Relaxed structures from a DFT study of Zn on Y's site in YOF (R-3m)

They can include metastable forms and reference structures, such as a clean host or a free molecule. Learned potentials proposed many of the starting structures, and made any amorphous part.

A periodic cell (F44O44Y43Zn, charge +1), relaxed in r2SCAN:
132
Lattice="-1.8981 -1.0959 12.5995 -11.3886 2.1917 -6.2998 3.7962 -10.9587 -6.2998" pbc="T T T"
O -7.681 -8.714 -10.361
O -5.711 -7.766 -8.556
O -7.544 -4.323 -8.62
Y -3.766 -8.787 -8.017
Y -5.714 -5.54 -8.021
Zn -7.194 -8.993 -7.873
F -1.882 -9.877 -6.974
F -3.797 -6.59 -6.993
F -7.681 -6.457 -6.985
F -9.455 -3.248 -6.986
F -7.541 -8.794 -5.762
F -0.013 -8.755 -5.635
F -3.742 -8.745 -5.577
F -5.678 -5.5 -5.622
F -1.886 -5.496 -5.614
F -9.607 -5.442 -5.619
F -7.581 -2.182 -5.61
F -9.596 1.159 -5.518
Y 1.815 -9.815 -4.751
Y -5.688 -9.864 -4.565
Y -7.578 -6.592 -4.619
Y -3.791 -6.576 -4.576
Y -5.692 -3.293 -4.574
Y -7.584 -0.01 -4.551
Y -1.903 -9.859 -4.53
Y 0 -6.561 -4.533
Y -9.485 -3.294 -4.538
O -5.701 -7.679 -4.02
O -1.87 -7.671 -3.994
O -7.598 -4.405 -4.036
O -3.79 -4.387 -4.013
O -9.489 -1.106 -3.996
O -5.689 -1.101 -4.005
O 1.88 -7.736 -3.927
O 2.892 -10.435 -2.889
O -5.697 -9.859 -2.282
O -7.581 -6.579 -2.304
O -3.789 -6.584 -2.307
O -9.467 -3.293 -2.279
O -5.697 -3.301 -2.301
O -1.899 -3.279 -2.298
O -7.564 -0.018 -2.303
O -3.786 -0.007 -2.293
O -1.921 -9.867 -2.233
O 0.004 -6.539 -2.236
O -11.318 0.062 -2.241
Y -9.453 -7.671 -1.751
Y -1.911 -7.651 -1.755
Y -1.887 -1.1 -1.761
Y -5.695 -7.669 -1.743
Y 1.977 -7.49 -1.694
Y -7.583 -4.402 -1.742
Y -3.796 -4.384 -1.74
Y -0.012 -4.345 -1.728
Y -9.456 -1.103 -1.709
Y -5.678 -1.108 -1.732
F 0.556 -9.086 -1.147
F -7.587 -8.764 -0.669
F -3.807 -8.732 -0.663
F -9.484 -5.481 -0.685
F -5.672 -5.487 -0.683
F -1.929 -5.477 -0.661
F -7.555 -2.195 -0.658
F -3.799 -2.203 -0.692
F -0.001 -2.182 -0.667
F -9.32 1.013 -0.606
F -1.687 -7.797 0.553
F -0.086 -10.872 0.686
F -9.503 -7.662 0.675
F -5.706 -7.665 0.705
F -7.59 -4.418 0.693
F -3.784 -4.362 0.713
F 0.012 -4.383 0.693
F -9.489 -1.126 0.712
F -5.641 -1.077 0.733
F -1.923 -1.09 0.676
Y -3.779 -8.781 1.728
Y -9.468 -5.478 1.733
Y -5.676 -5.491 1.733
Y -11.379 -2.186 1.742
Y -7.586 -2.193 1.74
Y -3.789 -2.208 1.734
Y 0.026 -8.774 1.793
Y -7.537 -8.743 1.772
Y -1.873 -5.466 1.754
Y 0.007 -2.241 1.781
O -5.669 -9.861 2.291
O -1.907 -9.853 2.315
O 1.935 -9.875 2.262
O -7.586 -6.602 2.314
O -3.735 -6.6 2.253
O -0.01 -6.564 2.332
O -9.481 -3.283 2.289
O -5.707 -3.308 2.285
O -1.863 -3.279 2.315
O -11.39 0.022 2.287
O -7.584 0.003 2.303
O -3.746 0.05 2.378
O -3.79 -8.76 4.013
O 0.025 -8.774 4.009
O -5.681 -5.525 3.996
O -1.895 -5.452 4.031
O -3.824 -2.271 3.976
O -11.387 -2.171 4.008
O -7.592 -2.179 4.024
Y -1.911 -9.857 4.547
Y -3.773 -6.577 4.568
Y 0.004 -6.565 4.585
Y -5.715 -3.354 4.56
Y -9.468 -3.245 4.564
Y -1.865 -3.243 4.592
Y -3.913 -0.159 4.609
Y -11.404 0.02 4.561
Y -7.62 0.011 4.581
F -0.002 -10.956 5.575
F -1.873 -7.672 5.619
F -7.586 -4.409 5.613
F -3.801 -4.387 5.63
F 0.019 -4.394 5.619
F -5.695 -1.149 5.61
F -2.051 -1.075 5.618
F -9.537 -1.058 5.654
F 0.01 -6.614 7.028
F -5.702 -3.297 6.99
F -1.873 -3.291 6.977
F -7.571 -0.006 6.978
Y -3.798 -4.383 8.02
Y -5.698 -1.099 8.047
Y -1.882 -1.089 7.983
O -1.897 -5.477 8.597
O -3.783 -2.179 8.559
O -1.899 -1.089 10.297

A periodic cell (F44O44Y43Zn, atomic moments summing to 0.9 μB), relaxed in r2SCAN:
132
Lattice="-1.8981 -1.0959 12.5995 -11.3886 2.1917 -6.2998 3.7962 -10.9587 -6.2998" pbc="T T T"
O -7.59 -8.767 -10.434
O -5.863 -7.777 -8.603
O -7.587 -4.385 -8.613
Zn -7.59 -8.771 -8.358
Y -3.841 -8.799 -8.009
Y -5.738 -5.516 -8.007
F -1.918 -9.877 -6.977
F -3.868 -6.62 -7.032
F -9.461 -3.312 -6.972
F -7.587 -6.405 -6.891
F -7.588 -8.771 -5.569
F -0.012 -8.773 -5.608
F -3.753 -8.731 -5.574
F -9.539 -5.473 -5.571
F -5.637 -5.471 -5.574
F -1.926 -5.495 -5.621
F -7.596 -2.186 -5.587
F -9.499 1.097 -5.594
Y -5.715 -9.852 -4.582
Y 1.845 -9.837 -4.593
Y -7.586 -6.607 -4.579
Y -7.583 -0.01 -4.558
Y -1.909 -9.865 -4.539
Y -3.789 -6.577 -4.542
Y -0.001 -6.577 -4.54
Y -9.478 -3.307 -4.535
Y -5.685 -3.301 -4.548
O -5.68 -7.669 -3.99
O -1.877 -7.671 -3.98
O 1.89 -7.694 -3.993
O -7.586 -4.395 -3.997
O -3.778 -4.38 -3.978
O -9.507 -1.101 -3.979
O -5.683 -1.103 -4
O 2.077 -9.969 -2.304
O -5.689 -9.864 -2.275
O -1.882 -9.879 -2.27
O -7.584 -6.583 -2.27
O -3.776 -6.58 -2.273
O 0.029 -6.595 -2.263
O -9.48 -3.277 -2.265
O -5.687 -3.292 -2.274
O -1.88 -3.29 -2.273
O -7.575 -0.012 -2.314
O -3.789 -0.003 -2.278
O -11.382 0.194 -2.299
Y -9.485 -7.67 -1.731
Y -5.681 -7.673 -1.733
Y -1.874 -7.685 -1.718
Y 1.954 -7.707 -1.708
Y -7.588 -4.388 -1.726
Y -3.782 -4.388 -1.718
Y 0.012 -4.408 -1.724
Y -5.684 -1.102 -1.728
Y -1.885 -1.098 -1.738
Y -9.484 -1.046 -1.708
F -7.577 -8.772 -0.665
F -3.783 -8.771 -0.666
F 0.08 -8.819 -0.732
F -9.492 -5.481 -0.673
F -5.678 -5.478 -0.666
F -1.886 -5.487 -0.663
F -7.585 -2.173 -0.669
F -3.784 -2.195 -0.673
F 0.008 -2.205 -0.669
F -9.329 1.004 -0.595
F -0.033 -10.922 0.726
F -9.483 -7.684 0.696
F -5.681 -7.669 0.699
F -1.861 -7.692 0.69
F -7.592 -4.4 0.702
F -3.779 -4.379 0.715
F 0.015 -4.401 0.697
F -9.505 -1.147 0.723
F -5.671 -1.096 0.71
F -1.881 -1.094 0.699
Y -7.532 -8.74 1.71
Y -9.484 -5.483 1.739
Y 0.009 -2.26 1.714
Y -7.597 -2.192 1.747
Y -3.794 -2.195 1.742
Y -3.786 -8.774 1.758
Y 0.005 -8.771 1.761
Y -5.687 -5.476 1.757
Y -1.895 -5.489 1.765
Y -11.385 -2.196 1.753
O -1.909 -9.861 2.317
O 1.895 -9.863 2.311
O -5.7 -9.849 2.315
O -7.575 -6.6 2.317
O -3.787 -6.584 2.303
O -0.006 -6.568 2.324
O -9.484 -3.302 2.308
O -5.695 -3.294 2.297
O -1.868 -3.292 2.317
O -11.385 -0.013 2.311
O -7.593 -0.001 2.298
O -3.779 0.017 2.318
O -3.813 -8.773 4.032
O -0.005 -8.765 4.027
O -5.705 -5.49 4.029
O -1.907 -5.467 4.035
O -11.385 -2.205 4.021
O -7.589 -2.195 4.024
O -3.806 -2.204 3.986
Y -1.913 -9.861 4.574
Y -3.802 -6.577 4.58
Y -0.001 -6.563 4.581
Y -9.486 -3.296 4.575
Y -5.699 -3.301 4.577
Y -1.896 -3.237 4.592
Y -11.38 -0.002 4.567
Y -7.585 0 4.572
Y -3.746 -0.035 4.591
F -0.004 -10.958 5.631
F -1.9 -7.671 5.633
F -7.612 -4.406 5.622
F -3.792 -4.367 5.625
F 0.003 -4.311 5.568
F -9.491 -1.1 5.628
F -5.67 -1.109 5.625
F -2.05 -1.189 5.706
F 0.005 -6.561 6.991
F -5.698 -3.301 6.994
F -1.877 -3.345 7.022
F -7.594 -0.004 7.002
Y -3.788 -4.383 8.049
Y -5.684 -1.099 8.045
Y -1.869 -1.085 8.016
O -1.902 -5.505 8.61
O -3.786 -2.193 8.594
O -1.889 -1.096 10.329

A periodic cell (F44O44Y43Zn, charge +2, atomic moments summing to 0.9 μB), relaxed in r2SCAN:
132
Lattice="-1.8981 -1.0959 12.5995 -11.3886 2.1917 -6.2998 3.7962 -10.9587 -6.2998" pbc="T T T"
O -7.826 -8.639 -10.234
O -5.742 -7.807 -8.584
O -7.554 -4.333 -8.61
Y -3.751 -8.794 -8.022
Y -5.717 -5.543 -8.021
Zn -7.108 -9.05 -7.777
F -1.889 -9.881 -6.982
F -3.816 -6.609 -7.012
F -7.707 -6.511 -7.031
F -9.466 -3.237 -6.972
F -7.515 -8.811 -5.756
F -0.058 -8.731 -5.657
F -3.732 -8.744 -5.571
F -5.693 -5.515 -5.637
F -1.894 -5.503 -5.623
F -9.589 -5.447 -5.62
F -7.572 -2.189 -5.606
F -9.681 1.203 -5.437
Y 1.722 -9.758 -4.821
Y -7.569 -6.596 -4.618
Y -3.792 -6.577 -4.579
Y -5.687 -3.298 -4.569
Y -5.681 -9.873 -4.545
Y -1.928 -9.856 -4.521
Y -0.016 -6.541 -4.536
Y -9.47 -3.317 -4.526
Y -7.567 -0.025 -4.543
O -5.696 -7.684 -4.017
O -1.87 -7.667 -3.986
O -7.584 -4.415 -4.026
O -3.791 -4.391 -4.017
O -9.482 -1.131 -3.995
O -5.685 -1.107 -3.999
O 1.876 -7.762 -3.918
O 2.883 -10.435 -2.837
O -5.697 -9.862 -2.276
O -7.574 -6.583 -2.305
O -3.789 -6.584 -2.307
O -9.455 -3.309 -2.261
O -5.688 -3.3 -2.288
O -1.902 -3.273 -2.302
O -7.562 -0.025 -2.307
O -3.787 -0.007 -2.295
O -11.3 0.098 -2.265
O -1.935 -9.869 -2.231
O 0.001 -6.525 -2.244
Y -9.443 -7.673 -1.76
Y -1.912 -7.645 -1.753
Y -1.891 -1.102 -1.766
Y -5.687 -7.667 -1.747
Y 1.955 -7.464 -1.67
Y -7.571 -4.41 -1.729
Y -3.792 -4.386 -1.737
Y -0.017 -4.337 -1.739
Y -9.439 -1.123 -1.703
Y -5.671 -1.111 -1.723
F 0.534 -9.074 -1.149
F -7.572 -8.767 -0.663
F -3.807 -8.731 -0.658
F -9.48 -5.524 -0.656
F -5.668 -5.491 -0.676
F -1.932 -5.466 -0.663
F -3.766 -2.182 -0.664
F 0.009 -2.191 -0.661
F -7.546 -2.189 -0.646
F -9.272 0.983 -0.578
F -1.687 -7.785 0.56
F -0.077 -10.883 0.684
F -9.499 -7.754 0.716
F -5.7 -7.66 0.711
F -7.588 -4.421 0.702
F -3.785 -4.353 0.721
F 0.01 -4.387 0.701
F -9.493 -1.14 0.721
F -1.847 -1.049 0.718
F -5.626 -1.066 0.753
Y -3.76 -8.775 1.72
Y -7.462 -8.723 1.741
Y -9.466 -5.477 1.742
Y -5.669 -5.477 1.74
Y -11.377 -2.187 1.739
Y -7.589 -2.197 1.75
Y -3.787 -2.208 1.745
Y 0.034 -8.775 1.791
Y -1.874 -5.479 1.755
Y 0.028 -2.321 1.756
O -5.651 -9.86 2.281
O -1.9 -9.854 2.302
O 1.944 -9.879 2.258
O -7.582 -6.607 2.312
O -3.736 -6.596 2.253
O -0.002 -6.567 2.333
O -9.482 -3.295 2.295
O -5.702 -3.3 2.295
O -1.86 -3.281 2.317
O -11.394 0.022 2.29
O -7.587 -0.005 2.312
O -3.721 0.069 2.394
O -3.789 -8.76 4.006
O 0.031 -8.776 4.005
O -5.685 -5.526 3.997
O -1.892 -5.451 4.03
O -3.822 -2.261 3.986
O -11.388 -2.173 4.001
O -7.604 -2.18 4.038
Y -1.917 -9.851 4.525
Y -11.409 0.019 4.549
Y -3.774 -6.576 4.565
Y 0.006 -6.57 4.587
Y -5.72 -3.357 4.569
Y -9.474 -3.248 4.573
Y -1.868 -3.245 4.592
Y -3.946 -0.156 4.636
Y -7.629 0.006 4.595
F -0.027 -10.941 5.561
F -1.869 -7.668 5.612
F -7.585 -4.422 5.612
F -3.797 -4.386 5.625
F 0.02 -4.381 5.606
F -5.709 -1.154 5.62
F -2.018 -1.028 5.576
F -9.578 -1.042 5.682
F 0.01 -6.621 7.035
F -5.701 -3.299 6.991
F -1.873 -3.268 6.961
F -7.572 -0.011 6.981
Y -3.804 -4.381 8.013
Y -1.888 -1.091 7.983
Y -5.7 -1.105 8.05
O -1.904 -5.467 8.585
O -3.782 -2.18 8.56
O -1.904 -1.089 10.302

A periodic cell (F44O44Y43Zn, charge -3), relaxed in r2SCAN:
132
Lattice="-1.8981 -1.0959 12.5995 -11.3886 2.1917 -6.2998 3.7962 -10.9587 -6.2998" pbc="T T T"
O -7.595 -8.774 -10.588
O -5.389 -7.503 -8.697
O -7.593 -4.35 -8.632
Zn -7.586 -8.768 -8.024
Y -3.811 -8.781 -8.039
Y -5.71 -5.498 -8.037
F -1.889 -9.879 -6.972
F -9.479 -3.286 -6.958
F -3.728 -6.523 -6.899
F -7.589 -6.228 -6.832
F -9.415 1.051 -5.663
F -0.004 -8.765 -5.601
F -3.734 -8.705 -5.562
F -9.58 -5.46 -5.552
F -5.608 -5.457 -5.554
F -1.857 -5.462 -5.564
F -7.559 -2.216 -5.634
F -7.597 -8.762 -5.26
Y -5.711 -9.855 -4.584
Y -1.896 -9.867 -4.554
Y -7.599 -6.591 -4.575
Y -9.498 -3.281 -4.559
Y -5.681 -3.307 -4.571
Y -7.567 -0.019 -4.596
Y 1.903 -9.878 -4.527
Y -3.767 -6.571 -4.539
Y 0.024 -6.584 -4.53
O -9.427 -1.107 -4.06
O -1.867 -7.669 -3.967
O -5.646 -7.642 -3.973
O 1.919 -7.634 -4.032
O -7.594 -4.382 -4.015
O -3.768 -4.37 -3.975
O -5.654 -1.122 -4.028
O 1.604 -9.713 -2.379
O -11.4 -0.338 -2.402
O -7.542 -0.025 -2.357
O -5.692 -9.866 -2.288
O -1.912 -9.872 -2.277
O -7.6 -6.577 -2.286
O -3.771 -6.572 -2.252
O 0.012 -6.574 -2.254
O -9.493 -3.286 -2.301
O -5.704 -3.302 -2.298
O -1.889 -3.286 -2.266
O -3.795 -0.004 -2.284
Y -7.607 -4.382 -1.751
Y -9.496 -1.072 -1.754
Y -5.702 -1.102 -1.754
Y -9.506 -7.663 -1.72
Y -5.692 -7.673 -1.733
Y -1.872 -7.685 -1.708
Y 1.918 -7.697 -1.723
Y -3.793 -4.385 -1.724
Y 0.013 -4.391 -1.704
Y -1.889 -1.09 -1.718
F -7.585 -8.765 -0.702
F -3.803 -8.771 -0.675
F -5.712 -5.487 -0.7
F -1.888 -5.474 -0.661
F -9.506 -5.442 -0.716
F -7.602 -2.187 -0.698
F -3.831 -2.218 -0.717
F 0 -2.194 -0.692
F -0.077 -8.742 -0.597
F -9.172 0.918 -0.554
F -9.494 -7.598 0.642
F -7.607 -4.361 0.64
F -1.982 -1.133 0.638
F -0.068 -10.906 0.748
F -5.698 -7.666 0.686
F -1.946 -7.652 0.723
F -3.838 -4.418 0.661
F 0.001 -4.387 0.7
F -9.521 -1.154 0.729
F -5.732 -1.113 0.654
Y -9.499 -5.47 1.719
Y -5.728 -5.493 1.737
Y -7.613 -2.188 1.718
Y -3.831 -2.207 1.711
Y -7.605 -8.78 1.759
Y -3.817 -8.772 1.754
Y -0.029 -8.75 1.766
Y -1.927 -5.466 1.758
Y -11.39 -2.203 1.753
Y -0.003 -2.187 1.758
O -5.652 -9.917 2.238
O -7.621 -6.525 2.246
O -1.972 -3.3 2.237
O -1.93 -9.859 2.325
O 1.84 -9.832 2.328
O -3.823 -6.574 2.309
O -0.035 -6.549 2.318
O -9.488 -3.284 2.293
O -5.738 -3.309 2.264
O -3.849 -0.053 2.252
O -11.395 -0.047 2.324
O -7.593 -0.003 2.286
O -3.8 -8.767 4.028
O -0.031 -8.745 4.044
O -5.704 -5.473 4.008
O -1.933 -5.48 4.025
O -11.377 -2.208 4.043
O -7.585 -2.197 3.997
O -3.846 -2.228 3.952
Y -1.911 -9.86 4.586
Y -3.825 -6.579 4.58
Y -0.02 -6.541 4.576
Y -9.481 -3.306 4.56
Y -5.696 -3.295 4.551
Y -1.906 -3.27 4.561
Y -11.388 -0.003 4.577
Y -7.591 -0.008 4.555
Y -3.787 -0.02 4.564
F -0.011 -10.954 5.603
F -1.919 -7.666 5.636
F -7.584 -4.379 5.619
F -3.817 -4.397 5.634
F -9.444 -1.114 5.585
F -5.694 -1.127 5.619
F -0.002 -4.447 5.677
F -2.213 -1.274 5.755
F -0.018 -6.582 6.995
F -1.884 -3.371 7.036
F -5.675 -3.306 6.988
F -7.546 -0.013 6.961
Y -5.678 -1.096 8.039
Y -1.886 -1.081 8.026
Y -3.773 -4.384 8.055
O -1.89 -5.498 8.644
O -3.793 -2.197 8.604
O -1.896 -1.09 10.32

A periodic cell (F44O44Y43Zn, charge -2, atomic moments summing to 0.6 μB), relaxed in r2SCAN:
132
Lattice="-1.8981 -1.0959 12.5995 -11.3886 2.1917 -6.2998 3.7962 -10.9587 -6.2998" pbc="T T T"
O -7.588 -8.772 -10.429
O -5.595 -7.622 -8.626
O -7.587 -4.369 -8.607
Zn -7.596 -8.773 -8.298
Y -3.833 -8.773 -8.02
Y -5.712 -5.521 -8.018
F -1.897 -9.876 -6.965
F -9.472 -3.296 -6.956
F -3.774 -6.565 -6.937
F -7.585 -6.343 -6.869
F -0.006 -8.766 -5.597
F -3.747 -8.729 -5.558
F -9.545 -5.468 -5.553
F -5.632 -5.466 -5.556
F -1.88 -5.473 -5.58
F -7.57 -2.205 -5.606
F -9.45 1.074 -5.622
F -7.592 -8.767 -5.372
Y -5.711 -9.849 -4.574
Y -7.59 -6.602 -4.569
Y -5.681 -3.3 -4.553
Y -7.575 -0.011 -4.566
Y -1.892 -9.867 -4.541
Y 1.901 -9.872 -4.536
Y -3.773 -6.572 -4.534
Y 0.016 -6.586 -4.528
Y -9.49 -3.286 -4.542
O -5.653 -7.652 -3.969
O -1.876 -7.67 -3.967
O 1.91 -7.658 -4.008
O -7.588 -4.384 -3.997
O -3.773 -4.376 -3.97
O -9.459 -1.102 -4.021
O -5.668 -1.111 -4.005
O -5.685 -9.865 -2.273
O -1.896 -9.87 -2.269
O 1.81 -9.823 -2.321
O -7.592 -6.577 -2.273
O -3.775 -6.573 -2.254
O 0.015 -6.583 -2.252
O -9.489 -3.286 -2.277
O -5.692 -3.297 -2.281
O -1.884 -3.29 -2.263
O -11.388 -0.107 -2.328
O -7.559 -0.017 -2.318
O -3.792 -0.003 -2.276
Y -9.493 -7.67 -1.714
Y -5.69 -7.674 -1.72
Y -1.875 -7.684 -1.703
Y 1.928 -7.717 -1.712
Y -7.596 -4.382 -1.73
Y -3.787 -4.383 -1.711
Y 0.014 -4.398 -1.699
Y -9.504 -1.059 -1.727
Y -5.694 -1.099 -1.731
Y -1.888 -1.095 -1.715
F -7.583 -8.767 -0.679
F -3.79 -8.772 -0.666
F -9.494 -5.463 -0.687
F -5.696 -5.482 -0.677
F -1.891 -5.481 -0.657
F -7.588 -2.189 -0.68
F -3.805 -2.205 -0.688
F 0.009 -2.198 -0.677
F -0.016 -8.766 -0.636
F -9.278 0.977 -0.581
F -0.042 -10.924 0.745
F -5.685 -7.669 0.697
F -1.912 -7.667 0.717
F -9.49 -7.64 0.678
F -7.595 -4.377 0.679
F -3.81 -4.4 0.691
F 0.003 -4.394 0.705
F -9.501 -1.145 0.732
F -5.705 -1.106 0.687
F -1.928 -1.119 0.674
Y -9.488 -5.481 1.741
Y -7.597 -2.192 1.74
Y -3.808 -2.2 1.736
Y -7.589 -8.773 1.76
Y -3.807 -8.771 1.762
Y -0.016 -8.759 1.768
Y -5.707 -5.491 1.753
Y -1.907 -5.472 1.766
Y -11.384 -2.205 1.761
Y 0.003 -2.196 1.76
O -5.671 -9.888 2.282
O -1.918 -9.861 2.329
O 1.861 -9.843 2.332
O -7.599 -6.556 2.282
O -3.801 -6.576 2.315
O -0.017 -6.563 2.326
O -9.482 -3.291 2.31
O -5.712 -3.306 2.291
O -1.927 -3.296 2.281
O -11.383 -0.04 2.329
O -7.589 -0.003 2.304
O -3.814 -0.025 2.284
O -3.8 -8.766 4.036
O -0.018 -8.755 4.044
O -5.696 -5.482 4.025
O -1.913 -5.476 4.036
O -11.378 -2.209 4.041
O -7.584 -2.197 4.016
O -3.822 -2.214 3.984
Y -1.911 -9.864 4.593
Y -3.809 -6.575 4.589
Y -0.008 -6.553 4.588
Y -9.478 -3.305 4.58
Y -5.691 -3.296 4.573
Y -1.881 -3.252 4.578
Y -11.38 -0.003 4.586
Y -7.581 -0.006 4.574
Y -3.756 -0.012 4.581
F -0.005 -10.959 5.621
F -1.907 -7.668 5.644
F -7.587 -4.39 5.633
F -3.801 -4.384 5.641
F -9.464 -1.108 5.614
F -5.686 -1.114 5.633
F 0 -4.398 5.652
F -2.108 -1.22 5.726
F -0.003 -6.576 7.002
F -5.682 -3.299 7.002
F -1.883 -3.347 7.043
F -7.568 -0.007 6.989
Y -5.682 -1.097 8.049
Y -1.872 -1.083 8.032
Y -3.779 -4.384 8.061
O -1.892 -5.499 8.636
O -3.791 -2.196 8.611
O -1.891 -1.097 10.329

A periodic cell (F22O22Y21Zn, charge -3), relaxed in r2SCAN:
66
Lattice="7.5924 -6.5752 0 -7.5924 -2.1917 6.2998 -1.8981 -7.6711 -6.2998" pbc="T T T"
F 0.042 -8.862 -5.64
Y 3.823 -13.171 -4.586
Y -1.888 -9.855 -4.581
Y 1.905 -9.921 -4.559
O -1.886 -7.664 -4.255
O 1.905 -7.802 -4.077
O 1.93 -14.227 -3.97
O 3.789 -11.032 -3.973
O -0.019 -10.961 -3.95
O -5.71 -9.857 -2.312
O 1.924 -9.885 -2.315
O 5.669 -9.868 -2.298
O -1.905 -9.74 -2.279
O -3.692 -6.659 -2.262
O 0.028 -13.147 -2.236
O -0.237 -6.742 -2.231
O 3.877 -6.638 -2.216
Zn -1.949 -7.718 -2.14
Y 1.844 -7.579 -1.804
Y 0.042 -4.53 -1.778
Y 3.829 -10.999 -1.697
Y -3.792 -10.929 -1.721
Y 0.016 -10.883 -1.695
Y -5.626 -7.673 -1.712
Y 5.704 -7.71 -1.725
F -5.672 -12.056 -0.714
F -1.889 -11.969 -0.748
F 1.94 -12.048 -0.692
F 3.758 -8.809 -0.673
F -3.974 -8.886 -0.553
F 0.203 -8.858 -0.567
F -7.585 -8.777 -0.637
F 1.859 -5.524 -0.579
F -1.888 -5.282 -0.569
F -0.049 -2.166 -0.641
F -1.935 -14.145 0.621
F -3.79 -11.07 0.696
F -0.016 -11.021 0.713
F 5.608 -7.708 0.681
F -5.732 -7.61 0.652
F -3.846 -4.362 0.745
F 0.071 -4.359 0.732
F 3.761 -4.397 0.677
F -1.898 -7.658 0.812
F 1.951 -7.637 0.774
Y -0.039 -8.758 1.721
Y 3.758 -8.794 1.733
Y -1.869 -5.482 1.728
Y -1.948 -12.034 1.754
Y -7.491 -8.721 1.808
Y -3.879 -8.686 1.808
Y 1.912 -5.482 1.803
Y -5.738 -5.583 1.855
O -1.912 -9.862 2.301
O 1.854 -9.864 2.319
O 0.034 -6.56 2.322
O -7.734 -6.548 2.275
O -3.73 -6.49 2.285
O -1.886 -3.27 2.31
O -0.021 -8.737 4.03
O -1.886 -5.477 4.03
O -5.751 -5.377 4.11
Y -3.921 -6.631 4.518
Y -0.014 -6.553 4.59
Y -5.719 -3.252 4.588
F -1.907 -7.673 5.648

A periodic cell (F44O44Y43Zn, charge -3), relaxed in r2SCAN:
132
Lattice="-1.8981 -1.0959 12.5995 -11.3886 2.1917 -6.2998 3.7962 -10.9587 -6.2998" pbc="T T T"
O -7.595 -8.772 -10.558
O -7.619 -4.386 -8.621
O -5.94 -7.823 -8.549
Zn -7.644 -8.808 -8.446
Y -3.887 -8.682 -8.099
Y -5.661 -5.616 -8.097
F -1.918 -9.913 -6.967
F -9.492 -3.317 -6.975
F -3.842 -6.606 -6.889
F -7.599 -6.396 -6.887
F -9.464 1.002 -5.678
F -0.017 -8.786 -5.617
F -3.763 -8.745 -5.556
F -9.563 -5.481 -5.577
F -5.66 -5.478 -5.557
F -1.922 -5.494 -5.599
F -7.626 -2.223 -5.608
F -7.604 -8.781 -5.515
Y -5.713 -9.862 -4.605
Y -1.909 -9.878 -4.566
Y 1.914 -9.887 -4.592
Y -7.606 -6.608 -4.603
Y -0.015 -6.601 -4.553
Y -5.706 -3.321 -4.572
Y -7.608 -0.055 -4.578
Y -3.802 -6.589 -4.54
Y -9.511 -3.302 -4.541
O -5.694 -7.677 -3.996
O -1.891 -7.683 -3.98
O 1.86 -7.708 -4.001
O -7.617 -4.401 -4.005
O -3.795 -4.387 -3.983
O -9.536 -1.112 -3.996
O -5.688 -1.131 -4.023
O -5.702 -9.876 -2.291
O -1.892 -9.886 -2.286
O 1.986 -9.946 -2.296
O -7.607 -6.588 -2.288
O -3.793 -6.588 -2.269
O 0.006 -6.601 -2.267
O -9.508 -3.271 -2.278
O -5.721 -3.306 -2.294
O -1.906 -3.305 -2.289
O -7.594 -0.035 -2.33
O -3.809 -0.029 -2.299
O -11.411 0.106 -2.289
Y -1.907 -1.113 -1.755
Y -9.5 -7.678 -1.729
Y -5.707 -7.684 -1.741
Y -1.891 -7.701 -1.709
Y 1.953 -7.737 -1.724
Y -7.617 -4.388 -1.728
Y -3.819 -4.392 -1.716
Y -0.003 -4.416 -1.728
Y -5.728 -1.095 -1.749
Y -9.513 -1.022 -1.727
F -7.607 -8.786 -0.688
F -3.8 -8.786 -0.686
F 0.029 -8.809 -0.71
F -5.708 -5.486 -0.687
F -1.9 -5.488 -0.684
F -9.518 -5.446 -0.712
F -7.604 -2.182 -0.681
F -3.832 -2.216 -0.716
F -0.031 -2.204 -0.702
F -9.323 0.994 -0.589
F -5.704 -7.682 0.604
F -9.552 -7.608 0.62
F -1.974 -1.144 0.639
F -0.042 -10.933 0.716
F -1.88 -7.692 0.674
F -7.619 -4.379 0.669
F -3.797 -4.38 0.679
F 0.005 -4.394 0.667
F -9.516 -1.153 0.718
F -5.696 -1.119 0.693
Y -9.539 -5.48 1.727
Y -7.598 -2.22 1.736
Y -3.821 -2.223 1.729
Y 0 -2.171 1.711
Y -0.041 -8.781 1.755
Y -7.519 -8.732 1.786
Y -3.916 -8.737 1.817
Y -5.727 -5.607 1.815
Y -1.893 -5.463 1.755
Y -11.398 -2.199 1.752
O -5.719 -10.004 2.225
O -7.723 -6.538 2.23
O -1.929 -9.873 2.307
O 1.869 -9.865 2.301
O -0.018 -6.579 2.314
O -3.716 -6.534 2.251
O -9.506 -3.29 2.3
O -5.714 -3.31 2.285
O -1.89 -3.274 2.293
O -11.393 -0.026 2.305
O -7.598 -0.015 2.289
O -3.794 -0.008 2.29
O -0.014 -8.769 4.024
O -1.918 -5.467 4.028
O -11.402 -2.214 4.023
O -7.602 -2.201 4.007
O -3.808 -2.204 3.977
O -3.744 -8.846 4.079
O -5.736 -5.398 4.075
Y -3.921 -6.645 4.511
Y -1.912 -9.889 4.574
Y -0.041 -6.561 4.572
Y -9.489 -3.332 4.564
Y -5.707 -3.287 4.566
Y -1.897 -3.258 4.569
Y -11.391 -0.011 4.573
Y -7.595 -0.008 4.567
Y -3.74 -0.024 4.56
F -0.011 -10.997 5.602
F -1.907 -7.676 5.638
F -7.635 -4.388 5.637
F -3.8 -4.37 5.636
F -0.009 -4.35 5.604
F -9.47 -1.135 5.585
F -5.678 -1.105 5.616
F -2.066 -1.201 5.707
F -0.032 -6.561 6.986
F -5.706 -3.305 6.991
F -1.886 -3.347 7.028
F -7.587 -0.032 6.967
Y -3.803 -4.396 8.027
Y -5.712 -1.089 8.03
Y -1.882 -1.089 8.009
O -1.913 -5.512 8.609
O -3.8 -2.202 8.577
O -1.903 -1.107 10.303
